Cu2RhCoAl4 (P4/mmm)

Cu2RhCoAl4 was modelled from Ru2RhCoAl4 (P4/mmm; itself made from RuAl by substitution) by replacing Ru by Cu.

Quantum ESPRESSO relaxed the cell in PBE, with GBRV 1.5 ultrasoft PBE pseudopotentials, cutoffs of 45 Ry for the orbitals and 360 Ry for the density, and Gaussian smearing of 0.1 eV. That geometry also served for LDA (GPAW). A copy was also relaxed with the machine-learned potential SevenNet-l3i5.

Computing times, on virtual CPUs of a shared server
Method | k-points | One run
PBE (Quantum ESPRESSO) | 6×6×12 | 3.7 min on 8 CPUs
LDA (GPAW) | 6×6×12 | not given
SevenNet-l3i5 | n/a | 1 s on 1 CPU
One run is the wall time to compute the 8-atom cell from scratch, at fixed geometry with those k-points, plus any analysis of its bands, orbitals and charges, which differs between methods.

The density of states is a broadened average over interpolated bands, and can be 20% or more from the value at the Fermi level itself. In a related crystal, the density of states at E_F still moved on a denser k-mesh. The spins were started parallel, and another order may lie lower.

The crystal is tetragonal (P4/mmm). Its primitive cell in POSCAR format:
Cu2RhCoAl4
1.0
5.9053 0 0
0 5.9053 0
0 0 2.965
Al Co Cu Rh
4 1 2 1
Direct
0.2429 0.7571 0
0.2429 0.2429 0
0.7571 0.7571 0
0.7571 0.2429 0
0 0 0.5
0.5 0 0.5
0 0.5 0.5
0.5 0.5 0.5

Formation energy (eV/atom): PBE gives −0.502, SevenNet-l3i5 gives −0.561
Spin moment per atom (μB): PBE gives 0.07, LDA gives 0.00
Volume per atom (Å³): PBE gives 12.92, SevenNet-l3i5 gives 12.91
Bulk modulus (GPa): SevenNet-l3i5 gives 154
Density of states at E_F (states/eV per atom): PBE gives 0.42, LDA gives 0.45

It has no band gap in PBE.

At 0 K, SevenNet-l3i5 finds no imaginary vibration in a supercell of 16 atoms.